Relaxed structures: HfPtSi

In HfPtSi, one Hf atom in 8 was replaced by Ti or Ta. All runs used one cell of 24 atoms, in which the atoms and the lattice relaxed.

Ti substituting for Hf in HfPtSi (Pnma), 1 in 8, relaxed in PBE:
24
Lattice="-0.0034 3.8944 6.5767 0.0034 3.8944 -6.5767 -7.56 -3.8944 0.004" pbc="T T T"
Pt -7.068 -0.972 -4.241
Hf -2.45 2.913 -3.464
Hf -5.111 0.974 -3.119
Pt -0.501 4.868 -2.324
Si -6.62 -0.942 -1.684
Si -6.62 2.89 -1.684
Si -2.842 0.974 -1.564
Si -2.87 4.868 -1.567
Pt -4.273 -0.965 -0.957
Pt -4.273 2.912 -0.957
Hf -1.325 2.93 -0.167
Hf -1.325 6.806 -0.167
Hf -6.221 -2.921 0.176
Ti -6.235 0.974 0.166
Pt -3.293 0.974 0.958
Pt -3.273 4.868 0.971
Si -4.733 -0.956 1.549
Si -4.733 2.903 1.549
Si -0.933 0.974 1.714
Si -0.875 4.868 1.705
Pt -7.072 -0.976 2.336
Hf -2.453 2.929 3.113
Hf -5.137 0.974 3.452
Pt -0.485 4.868 4.255

Ta substituting for Hf in HfPtSi (Pnma), 1 in 8, relaxed in PBE:
24
Lattice="-0.0057 3.902 6.5715 0.0057 3.902 -6.5715 -7.5567 -3.902 0.0066" pbc="T T T"
Pt -7.072 -0.965 -4.23
Hf -2.446 2.92 -3.464
Hf -5.112 0.975 -3.097
Pt -0.513 4.877 -2.329
Si -6.613 -0.946 -1.687
Si -6.613 2.897 -1.687
Si -2.828 0.975 -1.573
Si -2.876 4.877 -1.574
Pt -4.264 -0.966 -0.958
Pt -4.264 2.917 -0.958
Hf -1.325 2.939 -0.17
Hf -1.325 6.816 -0.17
Hf -6.209 -2.926 0.19
Ta -6.243 0.975 0.179
Pt -3.298 0.975 0.951
Pt -3.263 4.877 0.969
Si -4.732 -0.964 1.556
Si -4.732 2.915 1.556
Si -0.939 0.975 1.7
Si -0.88 4.877 1.713
Pt -7.078 -0.986 2.342
Hf -2.452 2.933 3.107
Hf -5.137 0.975 3.449
Pt -0.469 4.877 4.266
